SrIn5O8 (F-43m)

SrIn5O8 was built from MgGa5O8 (F-43m) by replacing Ga by In, then replacing Mg by Sr.

How was it computed?
The geometry is from r2SCAN (VASP, 520 eV cutoff) under symmetry constraints. Values from PBEsol (VASP), the machine-learned potential MACE-MPA-0 and N12 (VASP) follow a separate relaxation.

Computing times, on virtual CPUs of a shared Intel Xeon server
Method | k-points | One run
r2SCAN (VASP) | 6×6×6 | 3.5 min on 2 CPUs
PBEsol (VASP) | 6×6×6 | 3.3 min on 1 CPU
N12 (VASP) | 6×6×6 | 1.7 min on 2 CPUs
LAK (VASP) | 6×6×6 | 5.2 min on 2 CPUs
HSE06 (VASP) | 6×6×6 | 24 min on 16 CPUs
MACE-MPA-0 | n/a | under 1 s on 1 CPU
One run is the wall time to compute the 14-atom cell from scratch, at fixed geometry with those k-points, plus any analysis of its bands, orbitals and charges, which differs between methods. HSE06 (VASP) takes its exact exchange from every second k-point along each axis.

N12 is a nonseparable gradient functional of the Minnesota family, fitted to molecules and solids. The density of states is a broadened average over interpolated bands, and can be 20% or more from the value at the Fermi level itself.

What does the calculation predict?
Formation energy (eV/atom): r2SCAN gives −1.948, PBEsol gives −1.783, MACE-MPA-0 gives −1.849, N12 gives −1.668
Volume per atom (Å³): r2SCAN gives 14.81, PBEsol gives 14.72, MACE-MPA-0 gives 15.35, N12 gives 14.57
Bulk modulus (GPa): MACE-MPA-0 gives 112
Density of states within 0.4 eV of E_F (states/eV per atom): r2SCAN gives 0.09, PBEsol gives 0.09, N12 gives 0.09

It has no band gap in r2SCAN, and the states at the Fermi level are mainly O p and In s. It has none in HSE06 either.

What is known of its stability?
At 0 K, MACE-MPA-0 finds no imaginary vibration at the zone centre.

Where are the atoms?
The crystal is cubic (F-43m). Its primitive cell in extended XYZ format, in Å:
14
Lattice="0 4.6975 4.6975 4.6975 0 4.6975 4.6975 4.6975 0" pbc="T T T"
O 3.63 5.766 3.63
O 3.63 3.63 5.766
O 5.766 5.766 5.766
O 5.766 3.63 3.63
O 3.353 1.345 3.353
O 3.353 3.353 1.345
O 1.345 1.345 1.345
O 1.345 3.353 3.353
Sr 0 0 0
In 7.046 7.046 7.046
In 5.884 3.511 5.884
In 5.884 5.884 3.511
In 3.511 3.511 3.511
In 3.511 5.884 5.884